Relaxed structures: In3Ga3S2Se4

Sheets with different numbers of layers were taken from layered In3Ga3S2Se4, stacked as in the bulk. Each sheet stands free in vacuum, and its atoms and in-plane lattice relaxed.

In3Ga3S2Se4 (Cm), relaxed in PBE+D3(BJ) (GPAW):
{"group": "Cm", "cell": {"a": 16.279, "b": 3.835, "c": 11.988, "beta": 124.36}, "sites": [["Ga", "2a", 0.1693, 0.5, 0.3318], ["Ga", "2a", 0.3386, 0, 0.6688], ["Ga", "2a", 0.3486, 0.5, 0.0391], ["In", "2a", 0.0242, 0.5, 0.3657], ["In", "2a", 0.1945, 0, 0.7045], ["In", "2a", 0.4921, 0.5, 0.9997], ["S", "2a", 0.0024, 0.5, 0.8678], ["S", "2a", 0.1717, 0, 0.2128], ["Se", "2a", 0.0617, 0.5, 0.6099], ["Se", "2a", 0.2319, 0, 0.9491], ["Se", "2a", 0.3436, 0.5, 0.5387], ["Se", "2a", 0.3907, 0.5, 0.27]]}

A sheet of In3Ga3S2Se4 (Cm), 1 layer, relaxed in PBE+D3(BJ) (GPAW):
12
Lattice="10.1494 -0.0043 0 -0.722 3.7638 0 0 0 18.1407" pbc="T T F"
Se 5.078 2.925 6.474
S 2.227 0.427 6.636
S 8.642 1.658 6.601
Ga 6.545 1.255 7.627
Ga 2.901 2.508 7.634
In 9.411 3.756 7.83
In 6.531 1.253 10.244
In 2.877 2.503 10.253
Ga 0.016 0.003 10.458
Se 2.117 0.406 11.648
Se 8.754 1.679 11.608
Se 5.071 2.924 11.649

A sheet of In3Ga3S2Se4 (Cm), 2 layers, relaxed in PBE+D3(BJ) (GPAW):
24
Lattice="10.157 -0.0042 0 -0.7224 3.7663 0 0 0 26.2186" pbc="T T F"
Se 5.081 2.927 6.469
S 2.226 0.427 6.634
S 8.655 1.66 6.593
Ga 6.556 1.258 7.613
Ga 2.901 2.509 7.627
In 9.416 3.759 7.828
In 6.549 1.256 10.229
In 2.874 2.504 10.245
Ga 0.008 0.001 10.459
Se 2.114 0.406 11.635
Se 8.758 1.68 11.611
Se 5.079 2.927 11.617
Se 4.345 0.833 14.58
S 0.773 2.101 14.725
S 7.188 3.331 14.682
Ga 2.164 0.415 15.725
Ga 5.095 2.93 15.72
In 8.681 1.665 15.903
In 2.14 0.411 18.342
In 5.08 2.927 18.335
Ga 8.714 1.671 18.533
Se 4.338 0.832 19.734
Se 0.655 2.078 19.731
Se 7.307 3.354 19.688
